Computed properties of Zr4SbC2As (P-6m2)

This crystal was derived from Zr4SnC2As (P-6m2) by replacing Sn by Sb.

Structure relaxed by r2SCAN in a DFT program. Relaxed separately: PBEsol.

Computing times, on virtual CPUs of a shared AMD EPYC server
Method | k-points | One run
r2SCAN | 12×12×3 | 53 s on 1 CPU
PBEsol | 12×12×3 | 32 s on 1 CPU
r2SCAN+SOC | 12×12×3 | 2.7 min on 1 CPU
HSE03 | 10×10×3 | 51 s on 6 CPUs
HSE06 | 10×10×3 | 47 s on 6 CPUs
One run is the wall time to compute the 8-atom cell from scratch, at fixed geometry with those k-points, plus any analysis of its bands, orbitals and charges, which differs between methods.

The formation energy's elemental references include diamond-cubic C. The resistivity is only the part that phonons cause in a perfect, ordered crystal, by the Boltzmann equation with harmonic phonons and no thermal expansion. In tests, half of 74 compounds measured 1.1 to 2 times r2SCAN's value, or 1.2 to 2.1 times PBEsol's, in part from their defects. A quarter measured more, carbides often several times as much, and a few about a third less than was computed. With a mean free path under about 3 nm a real metal's resistivity begins to saturate. That is left out, and may be why PBEsol puts titanium's and vanadium's about 25% high. Vanadium's is 60% high in r2SCAN, which makes its coupling too strong. The mean over directions is the inverse of the mean conductivity, and is near a polycrystal's value.

The crystal is hexagonal (P-6m2). Its primitive cell in POSCAR format:
Zr4SbC2As
1.0
3.4619 0 0
-1.731 2.9981 0
0 0 13.2949
C As Zr Sb
2 1 4 1
Direct
0.6667 0.3333 0.263
0.6667 0.3333 0.737
0.3333 0.6667 0.5
0 0 0.3579
0 0 0.6421
0.3333 0.6667 0.1713
0.3333 0.6667 0.8287
0 0 0

Method | Formation energy (eV/atom) | Volume per atom (Å³) | Resistivity from phonons at 300 K (mean over directions), in μΩ cm | Bulk modulus (GPa)
r2SCAN | −1.058 | 17.25 | 83.8 | n/a
PBEsol | −0.989 | 16.73 | 45.4 | 157

It has no band gap in r2SCAN, and the states at the Fermi level are mainly Zr d. It has none in HSE03 or HSE06 either.

At 0 K, r2SCAN finds no imaginary vibration in a supercell of 256 atoms.